Relaxed structures: Ga5AlAs6

A uniaxial stress strained Ga5AlAs6 along [1-100]. Positive strain is tensile. Indices refer to the conventional cell of the ordered crystal (P3m1). On the cubic axes of the simpler crystal in which Al and Ga aren't told apart, [1-100] is of the type <211>. The atoms and the rest of the lattice relaxed, so that the only stress is the imposed one.

Ga5AlAs6 (P3m1), relaxed in PBE (GPAW):
{"group": "P3m1", "cell": {"a": 4.076, "c": 19.942}, "sites": [["Al", "1b", "1/3", "2/3", 0.1664], ["As", "1a", 0, 0, 0.1259], ["As", "1a", 0, 0, 0.6249], ["As", "1b", "1/3", "2/3", 0.2909], ["As", "1b", "1/3", "2/3", 0.7918], ["As", "1c", "2/3", "1/3", 0.458], ["As", "1c", "2/3", "1/3", 0.9587], ["Ga", "1a", 0, 0, 0.0005], ["Ga", "1a", 0, 0, 0.4997], ["Ga", "1b", "1/3", "2/3", 0.6666], ["Ga", "1c", "2/3", "1/3", 0.333], ["Ga", "1c", "2/3", "1/3", 0.8335]]}

Ga5AlAs6 (P3m1), -1.6% uniaxial strain along [1-100], relaxed in PBE (GPAW):
{"group": "Cm", "cell": {"a": 6.947, "b": 4.097, "c": 19.992, "beta": 90.36}, "sites": [["Al", "2a", 0.3341, 0, 0.8334], ["As", "2a", 0.1658, 0.5, 0.0415], ["As", "2a", 0.1659, 0.5, 0.5421], ["As", "2a", 0.3325, 0, 0.2084], ["As", "2a", 0.3328, 0, 0.7092], ["As", "2a", 0.4991, 0.5, 0.8743], ["As", "2a", 0.4992, 0.5, 0.3753], ["Ga", "2a", 0.0006, 0, 0.9993], ["Ga", "2a", 0.0008, 0, 0.5001], ["Ga", "2a", 0.1674, 0.5, 0.1663], ["Ga", "2a", 0.1677, 0.5, 0.6668], ["Ga", "2a", 0.3341, 0, 0.3332]]}

Ga5AlAs6 (P3m1), -0.8% uniaxial strain along [1-100], relaxed in PBE (GPAW):
{"group": "Cm", "cell": {"a": 7.003, "b": 4.086, "c": 19.967, "beta": 90.18}, "sites": [["Al", "2a", 0.3337, 0, 0.8335], ["As", "2a", 0.1662, 0.5, 0.0414], ["As", "2a", 0.1663, 0.5, 0.5421], ["As", "2a", 0.3329, 0, 0.2083], ["As", "2a", 0.3331, 0, 0.7092], ["As", "2a", 0.4996, 0.5, 0.8742], ["As", "2a", 0.4996, 0.5, 0.3752], ["Ga", "2a", 0.0003, 0, 0.9994], ["Ga", "2a", 0.0004, 0, 0.5002], ["Ga", "2a", 0.167, 0.5, 0.1664], ["Ga", "2a", 0.1671, 0.5, 0.6669], ["Ga", "2a", 0.3337, 0, 0.3333]]}

Ga5AlAs6 (P3m1), +0.8% uniaxial strain along [1-100], relaxed in PBE (GPAW):
{"group": "Cm", "cell": {"a": 7.116, "b": 4.066, "c": 19.916, "beta": 90.17}, "sites": [["Al", "2a", 0.167, 0.5, 0.8337], ["As", "2a", 0.1663, 0.5, 0.2081], ["As", "2a", 0.1664, 0.5, 0.709], ["As", "2a", 0.3329, 0, 0.0412], ["As", "2a", 0.333, 0, 0.5419], ["As", "2a", 0.4996, 0.5, 0.874], ["As", "2a", 0.4996, 0.5, 0.375], ["Ga", "2a", 0.0003, 0, 0.9996], ["Ga", "2a", 0.0004, 0, 0.5004], ["Ga", "2a", 0.167, 0.5, 0.3335], ["Ga", "2a", 0.3336, 0, 0.1666], ["Ga", "2a", 0.3338, 0, 0.6671]]}

Ga5AlAs6 (P3m1), +1.6% uniaxial strain along [1-100], relaxed in PBE (GPAW):
{"group": "Cm", "cell": {"a": 7.173, "b": 4.058, "c": 19.89, "beta": 90.33}, "sites": [["Al", "2a", 0.1674, 0.5, 0.8338], ["As", "2a", 0.166, 0.5, 0.208], ["As", "2a", 0.1662, 0.5, 0.7089], ["As", "2a", 0.3326, 0, 0.0412], ["As", "2a", 0.3327, 0, 0.5418], ["As", "2a", 0.4992, 0.5, 0.8738], ["As", "2a", 0.4993, 0.5, 0.375], ["Ga", "2a", 0.0005, 0, 0.9997], ["Ga", "2a", 0.0007, 0, 0.5005], ["Ga", "2a", 0.1673, 0.5, 0.3336], ["Ga", "2a", 0.3339, 0, 0.1667], ["Ga", "2a", 0.3342, 0, 0.6672]]}

Ga5AlAs6 (P3m1), +1.6% uniaxial strain along [1-100], other dimensions held, relaxed in PBE (GPAW):
{"group": "Cm", "cell": {"a": 7.172, "b": 4.076, "c": 19.942, "beta": 90.0}, "sites": [["Al", "2a", 0.1673, 0.5, 0.8337], ["As", "2a", 0.166, 0.5, 0.208], ["As", "2a", 0.1661, 0.5, 0.7089], ["As", "2a", 0.3327, 0, 0.0412], ["As", "2a", 0.3327, 0, 0.5418], ["As", "2a", 0.4993, 0.5, 0.8739], ["As", "2a", 0.4994, 0.5, 0.375], ["Ga", "2a", 0.0006, 0, 0.9996], ["Ga", "2a", 0.0007, 0, 0.5005], ["Ga", "2a", 0.1673, 0.5, 0.3335], ["Ga", "2a", 0.3339, 0, 0.1666], ["Ga", "2a", 0.334, 0, 0.6672]]}
